Relaxed structures from a DFT study of Al on B's site in BAs (F-43m); neutral

They can include metastable forms, forms that only their symmetry keeps from distorting, and reference structures, such as a clean host or a free molecule. Many lattices were held, and may come from another functional.

A supercell with the defect (1 Al, 32 As and 31 B atoms), relaxed in r2SCAN:
64
Lattice="0 9.573 0 -9.573 0 0 0 0 9.573" pbc="T T T"
B -4.786 0.001 -0.001
B -7.139 2.434 0.005
B -4.786 4.787 -0.001
B 0.001 4.787 -0.001
B -2.432 7.141 0.005
As -3.593 1.195 1.197
As -5.963 3.61 1.195
As -1.197 3.591 1.197
As -8.378 5.98 1.197
As -3.612 5.961 1.195
As -5.982 8.376 1.197
As -8.25 1.323 1.325
As -1.325 8.248 1.325
B -7.139 0.006 2.432
B -9.567 2.434 2.432
B -4.784 2.394 2.393
B -7.179 4.789 2.393
B -2.393 4.785 2.393
B -0.005 7.141 2.432
B -4.788 7.18 2.393
B -2.432 9.568 2.432
As -5.963 1.193 3.612
As -1.197 1.195 3.593
As -8.38 3.61 3.612
As -3.59 3.588 3.59
As -5.985 5.983 3.59
As -1.195 5.961 3.612
As -8.378 8.376 3.593
As -3.612 8.378 3.612
B -4.786 0.001 4.786
B 0.001 0.001 4.786
B -7.179 2.394 4.788
B -2.393 2.394 4.784
B -4.786 4.787 4.786
B 0.001 4.787 4.786
B -7.179 7.18 4.784
B -2.393 7.18 4.788
As -8.378 1.195 5.982
As -3.612 1.193 5.963
As -5.985 3.588 5.985
As -1.195 3.61 5.963
As -8.38 5.961 5.963
As -3.59 5.983 5.985
As -5.963 8.378 5.963
As -1.197 8.376 5.982
B -2.432 0.006 7.139
B -0.005 2.434 7.139
B -9.567 7.141 7.139
B -7.139 9.568 7.139
B -4.788 2.394 7.179
B -7.179 4.785 7.179
B -2.393 4.789 7.179
B -4.784 7.18 7.179
As -1.325 1.324 8.25
As -8.249 8.248 8.25
As -5.982 1.195 8.378
As -8.378 3.591 8.378
As -3.612 3.61 8.38
As -5.963 5.961 8.38
As -1.197 5.98 8.378
As -3.593 8.376 8.378
Al 0.001 0.001 9.572
B -2.432 2.434 9.567
B -7.139 7.141 9.567

A supercell with the defect (1 Al, 108 As and 107 B atoms), relaxed in r2SCAN:
216
Lattice="0 14.3596 0 -14.3596 0 0 0 0 14.3596" pbc="T T T"
B -9.567 0 0
B -4.792 0 0
Al 0 0 0
B -11.919 2.44 0.005
B -7.18 2.395 0
B -9.554 4.806 0
B -4.806 4.806 0
B 0 4.792 0
B -11.964 7.18 0
B -7.18 7.18 0
B -2.395 7.18 0
B -9.553 9.554 0
B -4.806 9.554 0
B 0 9.568 0
B -2.44 11.92 0.006
B -7.18 11.964 0
As -8.374 1.198 1.198
As -3.597 1.196 1.197
As -10.737 3.622 1.197
As -5.986 3.593 1.198
As -1.197 3.596 1.197
As -13.162 5.986 1.198
As -8.368 5.991 1.198
As -3.594 5.986 1.198
As -10.766 8.373 1.198
As -5.992 8.368 1.198
As -1.198 8.374 1.198
As -3.623 10.737 1.197
As -13.163 10.763 1.197
As -8.374 10.766 1.198
As -10.763 13.163 1.197
As -5.986 13.161 1.198
As -13.03 1.329 1.33
As -1.33 13.029 1.33
B -11.919 0.006 2.44
B -7.18 0 2.395
B -14.353 2.441 2.44
B -9.565 2.398 2.397
B -4.789 2.394 2.394
B -11.962 4.795 2.397
B -7.179 4.789 2.395
B -2.394 4.79 2.394
B -9.57 7.181 2.395
B -4.789 7.179 2.395
B 0 7.18 2.395
B -11.965 9.571 2.394
B -7.18 9.571 2.395
B -2.397 9.565 2.397
B -0.006 11.92 2.44
B -9.57 11.966 2.394
B -4.795 11.962 2.397
B -2.44 14.354 2.44
As -10.737 1.197 3.623
As -5.986 1.197 3.594
As -1.197 1.196 3.597
As -13.163 3.623 3.623
As -8.372 3.593 3.594
As -3.59 3.59 3.59
As -10.766 5.987 3.594
As -5.983 5.983 3.592
As -1.198 5.986 3.594
As -13.162 8.373 3.594
As -8.377 8.377 3.592
As -3.594 8.372 3.594
As -1.197 10.737 3.623
As -10.77 10.77 3.59
As -5.988 10.766 3.594
As -13.163 13.163 3.597
As -8.374 13.162 3.594
As -3.623 13.162 3.623
B -9.553 0 4.806
B -4.806 0 4.806
B 0 0 4.791
B -11.962 2.398 4.795
B -7.179 2.396 4.789
B -2.394 2.394 4.789
B -9.571 4.788 4.788
B -4.786 4.787 4.786
B 0 4.806 4.806
B -11.964 7.181 4.789
B -7.18 7.18 4.787
B -2.395 7.179 4.789
B -9.573 9.573 4.786
B -4.788 9.572 4.788
B 0 9.554 4.806
B -11.965 11.966 4.789
B -7.18 11.964 4.789
B -2.397 11.962 4.795
As -13.162 1.198 5.986
As -8.368 1.197 5.992
As -3.594 1.197 5.986
As -10.766 3.593 5.988
As -5.983 3.591 5.983
As -1.198 3.593 5.986
As -13.162 5.991 5.992
As -8.376 5.984 5.984
As -3.592 5.983 5.983
As -10.768 8.376 5.983
As -5.984 8.375 5.984
As -1.198 8.368 5.992
As -13.162 10.766 5.986
As -8.377 10.768 5.983
As -3.594 10.766 5.988
As -10.766 13.162 5.986
As -5.992 13.162 5.992
As -1.198 13.161 5.986
B -11.964 0 7.18
B -7.18 0 7.18
B -2.395 0 7.18
B -9.57 2.396 7.18
B -4.789 2.396 7.179
B 0 2.395 7.18
B -11.964 4.789 7.18
B -7.18 4.788 7.18
B -2.395 4.789 7.179
B -9.572 7.18 7.18
B -4.787 7.18 7.18
B 0 7.18 7.18
B -11.964 9.571 7.179
B -7.18 9.572 7.18
B -2.395 9.571 7.18
B -9.57 11.964 7.179
B -4.789 11.964 7.18
B 0 11.964 7.18
As -10.766 1.197 8.374
As -5.992 1.197 8.368
As -1.198 1.198 8.374
As -13.162 3.593 8.374
As -8.377 3.591 8.377
As -3.594 3.593 8.372
As -10.768 5.983 8.377
As -5.984 5.984 8.376
As -1.198 5.991 8.368
As -13.162 8.368 8.368
As -8.376 8.375 8.376
As -3.592 8.377 8.377
As -10.766 10.766 8.372
As -5.983 10.768 8.377
As -1.198 10.766 8.374
As -13.162 13.161 8.374
As -8.368 13.162 8.368
As -3.594 13.162 8.374
B -9.554 0 9.554
B -4.806 0 9.553
B 0 0 9.567
B -11.965 2.394 9.57
B -7.18 2.396 9.57
B -2.397 2.398 9.565
B -9.573 4.787 9.573
B -4.788 4.788 9.571
B 0 4.806 9.554
B -11.964 7.179 9.57
B -7.18 7.18 9.572
B -2.395 7.181 9.57
B -9.571 9.572 9.571
B -4.786 9.573 9.573
B 0 9.554 9.553
B -11.962 11.962 9.565
B -7.179 11.964 9.57
B -2.394 11.966 9.57
As -3.623 1.197 10.737
As -1.197 3.622 10.737
As -13.163 10.736 10.737
As -10.737 13.163 10.737
As -13.163 1.196 10.763
As -8.374 1.197 10.766
As -10.77 3.59 10.77
As -5.988 3.593 10.766
As -13.162 5.986 10.766
As -8.377 5.983 10.768
As -3.594 5.987 10.766
As -10.766 8.372 10.766
As -5.983 8.376 10.768
As -1.198 8.373 10.766
As -8.372 10.766 10.766
As -3.59 10.77 10.77
As -5.986 13.162 10.766
As -1.197 13.163 10.763
B -2.44 0.006 11.919
B -0.005 2.44 11.919
B -14.353 11.92 11.919
B -11.919 14.354 11.919
B -7.18 0 11.964
B -9.57 2.394 11.965
B -4.795 2.398 11.962
B -11.965 4.789 11.965
B -7.18 4.789 11.964
B -2.397 4.795 11.962
B -9.57 7.179 11.964
B -4.789 7.181 11.964
B 0 7.18 11.964
B -11.962 9.565 11.962
B -7.179 9.571 11.964
B -2.394 9.571 11.965
B -9.565 11.962 11.962
B -4.789 11.966 11.965
As -1.33 1.329 13.03
As -13.03 13.03 13.03
As -10.763 1.196 13.163
As -5.986 1.198 13.162
As -13.163 3.596 13.163
As -8.374 3.593 13.162
As -3.623 3.623 13.163
As -10.766 5.986 13.162
As -5.992 5.991 13.162
As -1.198 5.986 13.162
As -13.162 8.374 13.162
As -8.368 8.368 13.162
As -3.594 8.373 13.162
As -10.737 10.736 13.163
As -5.986 10.766 13.162
As -1.197 10.763 13.163
As -8.374 13.161 13.162
As -3.597 13.163 13.163
B -2.44 2.441 14.353
B -11.919 11.92 14.353

A supercell with the defect (1 Al, 32 As and 31 B atoms), relaxed in HSE06 with r2SCAN's correction to the forces for the k-mesh:
64
Lattice="0 9.5368 0 -9.5368 0 0 0 0 9.5368" pbc="T T T"
Al 0.001 0 -0.001
B -7.112 2.425 0.003
B -2.423 7.114 0.003
As -3.579 1.19 1.192
As -5.94 3.596 1.191
As -1.192 3.578 1.192
As -3.599 5.938 1.19
As -8.346 5.958 1.192
As -5.959 8.344 1.192
As -8.215 1.322 1.323
As -1.324 8.213 1.324
B -7.112 0.005 2.423
B -9.532 2.425 2.423
B -4.766 2.385 2.384
B -7.151 4.771 2.384
B -2.383 4.768 2.383
B -0.003 7.114 2.423
B -4.769 7.153 2.383
B -2.423 9.534 2.423
As -5.94 1.188 3.598
As -1.192 1.19 3.579
As -8.348 3.596 3.598
As -3.576 3.574 3.576
As -1.19 5.938 3.599
As -5.963 5.961 3.576
As -8.346 8.344 3.579
As -3.599 8.346 3.599
B -9.536 0.001 4.767
B -4.768 0.001 4.768
B -7.151 2.386 4.769
B -2.384 2.385 4.765
B -9.536 4.769 4.768
B -4.767 4.769 4.767
B -7.151 7.153 4.765
B -2.383 7.153 4.769
As -3.598 1.188 5.94
As -1.191 3.596 5.94
As -8.348 5.938 5.941
As -5.94 8.346 5.94
As -8.346 1.19 5.959
As -5.962 3.574 5.962
As -3.576 5.96 5.963
As -1.192 8.344 5.959
B -2.423 0.005 7.111
B -0.003 2.425 7.111
B -9.532 7.114 7.111
B -7.111 9.534 7.111
B -4.769 2.386 7.151
B -7.151 4.768 7.151
B -2.384 4.771 7.151
B -4.766 7.153 7.151
As -1.323 1.322 8.215
As -8.215 8.213 8.215
As -5.959 1.19 8.346
As -8.346 3.577 8.346
As -3.598 3.596 8.348
As -5.94 5.938 8.349
As -1.192 5.958 8.346
As -3.579 8.344 8.346
B -4.767 0.001 9.536
B -2.423 2.425 9.532
B -9.536 4.77 9.536
B -4.768 4.769 9.536
B -7.111 7.114 9.532

A supercell with the defect (1 Al, 32 As and 31 B atoms), relaxed in PBEsol with r2SCAN's correction to the forces for the k-mesh:
64
Lattice="0 9.5552 0 -9.5552 0 0 0 0 9.5552" pbc="T T T"
Al -0.001 -0.001 0
B -7.125 2.43 0.002
B -4.777 4.779 -0.001
B -2.428 7.127 0.003
As -3.586 1.193 1.194
As -5.951 3.604 1.193
As -1.195 3.584 1.195
As -3.606 5.949 1.193
As -8.362 5.969 1.194
As -5.971 8.361 1.195
As -8.229 1.326 1.327
As -1.33 8.225 1.33
B -7.125 0.004 2.428
B -9.551 2.43 2.428
B -4.775 2.39 2.388
B -7.165 4.78 2.388
B -2.388 4.777 2.388
B -0.003 7.127 2.428
B -4.778 7.167 2.388
B -2.428 9.553 2.428
As -5.952 1.191 3.606
As -1.194 1.193 3.586
As -8.364 3.604 3.606
As -3.583 3.581 3.583
As -1.193 5.949 3.606
As -5.974 5.972 3.583
As -8.362 8.361 3.586
As -3.606 8.362 3.606
B -9.554 0.001 4.777
B -4.777 0.001 4.777
B -7.165 2.39 4.778
B -2.388 2.39 4.775
B -4.777 4.779 4.777
B 0.001 4.778 4.777
B -7.165 7.167 4.775
B -2.388 7.167 4.778
As -8.362 1.193 5.971
As -3.606 1.191 5.951
As -5.974 3.581 5.974
As -1.193 3.604 5.951
As -8.364 5.95 5.951
As -3.583 5.972 5.974
As -5.951 8.363 5.951
As -1.195 8.361 5.971
B -2.428 0.004 7.125
B -0.002 2.43 7.125
B -9.551 7.127 7.125
B -7.125 9.553 7.125
B -4.778 2.39 7.165
B -7.165 4.777 7.165
B -2.388 4.78 7.165
B -4.775 7.167 7.165
As -1.327 1.327 8.229
As -8.228 8.228 8.228
As -5.971 1.193 8.362
As -8.362 3.584 8.362
As -3.606 3.604 8.365
As -5.951 5.95 8.365
As -1.194 5.969 8.362
As -3.586 8.361 8.362
B -4.777 0.001 9.554
B -2.428 2.43 9.551
B -9.554 4.779 9.554
B -7.125 7.127 9.551
